Computed properties of CdBe2S2Se (C222)

This crystal was derived from CdHg2S2Se (C2; itself made from HgS by substitution) by replacing Hg by Be.

Method
Our DFT code relaxed the cell in r2SCAN, with our DFT code's soft PAW datasets, plane waves to 500 eV, Gaussian smearing of 0.02 eV. That geometry also served for the hybrid HSE06 (our DFT code). A copy was also relaxed with PBEsol (our DFT code).

Computing times, on virtual CPUs of a shared AMD EPYC server
Method | k-points | One run
r2SCAN (our DFT code) | 8×8×3 | 49 s on 1 CPU
PBEsol (our DFT code) | 8×8×3 | 23 s on 1 CPU
GLLB-SC (GPAW) | 8×8×3 | not given
HLE17 (VASP) | 8×8×3 | not given
DD-PBE0 (VASP) | 5×5×2 | not given
HSE06 (our DFT code) | 5×5×2 | 42 s on 1 CPU
One run is the wall time to compute the 6-atom cell from scratch, at fixed geometry with those k-points, plus any analysis of its bands, orbitals and charges, which differs between methods. One run of DD-PBE0 (VASP) leaves out the run for its permittivity.

The formation energy's elemental references include the S8 molecule.

Structure
data_CdBe2S2Se
_symmetry_space_group_name_H-M 'C222'
_symmetry_Int_Tables_number 21
_cell_length_a 3.498
_cell_length_b 6.806
_cell_length_c 8.61
_cell_angle_alpha 90
_cell_angle_beta 90
_cell_angle_gamma 90
loop_
_atom_site_label
_atom_site_fract_x
_atom_site_fract_y
_atom_site_fract_z
S1 0.25 0.25 0.3027
Se1 0 0.5 0
Cd1 0 0.5 0.5
Be1 0.25 0.75 0.1584

Properties
Property | Method and value
Band gap (eV) | r2SCAN gives 1.83, HSE06 gives 2.30, PBEsol gives 1.47
Formation energy (eV/atom) | r2SCAN gives −0.729, PBEsol gives −0.620
Volume per atom (Å³) | r2SCAN gives 17.08, PBEsol gives 16.60
Mean static permittivity | r2SCAN gives 16.6, PBEsol gives 16.8
Bulk modulus (GPa) | PBEsol gives 86
Harmonic-mean electron mass (m_e) | r2SCAN gives 0.294, PBEsol gives 0.275

In r2SCAN the gap is indirect; the valence edge is mainly Se p; the conduction edge is mainly Cd s and S p.

Stability
At 0 K, r2SCAN finds no imaginary vibration at the zone centre, though the machine-learned potential PET-OMat-S+D3(BJ) finds it unstable, with imaginary vibration at the zone centre (down to 35i cm⁻¹).